Relaxed structures: GeSi7

In GeSi7, one Ge atom in 4 was replaced by N, As or Sb. All runs used one cell of 32 atoms, in which the atoms and the lattice relaxed.

N substituting for Ge in GeSi7 (R3), 1 in 4, relaxed in PBEsol (VASP):
{"group": "R3", "cell": {"a": 9.217, "c": 22.711}, "sites": [["Ge", "3a", 0, 0, 0.4484], ["Ge", "3a", 0, 0, 0.7011], ["Ge", "3a", 0, 0, 0.9386], ["N", "3a", 0, 0, 0.2041], ["Si", "3a", 0, 0, 0.045], ["Si", "3a", 0, 0, 0.288], ["Si", "3a", 0, 0, 0.5531], ["Si", "3a", 0, 0, 0.8076], ["Si", "9b", 0.0131, 0.2589, 0.0617], ["Si", "9b", 0.0382, 0.2679, 0.3138], ["Si", "9b", 0.0395, 0.2747, 0.8179], ["Si", "9b", 0.0476, 0.2695, 0.5671], ["Si", "9b", 0.0728, 0.671, 0.5995], ["Si", "9b", 0.0858, 0.688, 0.3543], ["Si", "9b", 0.1042, 0.7205, 0.1042], ["Si", "9b", 0.1369, 0.6878, 0.853]]}
